Crystal record: Hg2MgZnSe4 (I-4)

Hg2MgZnSe4 was derived from HgZnSe2 (I-42d) by replacing 50% of the Zn by Mg in an ordered pattern.

VASP relaxed the cell in PBEsol, with PBE PAW potentials (Mg, Zn, Se, Hg), a 450 eV cutoff, Gaussian smearing of 0.02 eV. A copy was also relaxed with the hybrid HSE06 (VASP), the machine-learned potential PET-OMat-S and r2SCAN (GPAW).

Computing times, on virtual CPUs of a shared Intel Xeon server
Method | k-points | One run
PBEsol (VASP) | 6×6×6 | not given
r2SCAN (GPAW) | 6×6×6 | 13 min on 8 CPUs
OFR2 (VASP) | 6×6×6 | not given
HSE06 (VASP) | 3×3×3 | not given
HSE12s (VASP) | 3×3×3 | not given
PET-OMat-S | n/a | under 1 s on 1 CPU
One run is the wall time to compute the 8-atom cell from scratch, at fixed geometry with those k-points, plus any analysis of its bands, orbitals and charges, which differs between methods. Semilocal runs correct the energies, forces and stresses of HSE06 (VASP) and HSE12s (VASP) for a coarse k-mesh, and a single run's time leaves them out.

Spin-orbit coupling is left out of the properties listed below, though the crystal holds Hg. The HSE06 k-mesh is coarse, which can put its gap about 0.1 eV off.

Property | Method and value
Band gap (eV) | PBEsol gives 0.36, HSE06 gives 1.32, r2SCAN gives 0.89
Formation energy (eV/atom) | PBEsol gives −0.558, HSE06 gives −0.718, PET-OMat-S gives −0.575
Volume per atom (Å³) | PBEsol gives 26.45, HSE06 gives 26.95, PET-OMat-S gives 27.85, r2SCAN gives 26.90
Bulk modulus (GPa) | PBEsol gives 53, PET-OMat-S gives 45, r2SCAN gives 53
Harmonic-mean electron mass (m_e) | PBEsol gives 0.043, HSE06 gives 0.106
Harmonic-mean hole mass (m_e) | PBEsol gives 0.12, HSE06 gives 0.33

In PBEsol the gap is direct; the valence edge is mainly Se p; the conduction edge is mainly Se s and Hg s.

At 0 K, PBEsol finds no imaginary vibration at the zone centre.

The crystal is tetragonal, I-4 (No. 82), with a = 5.952 Å, c = 11.947 Å. Its sites are Mg 2d (1/2, 0, 1/4); Zn 2b (0, 0, 1/2); Se 8g (0.241, 0.228, 0.3790); Hg 2c (0, 1/2, 1/4), 2a (0, 0, 0). Mg has 4 Se at 2.57 Å; Zn has 4 Se at 2.45 Å; Hg has 4 Se at 2.65 to 2.66 Å.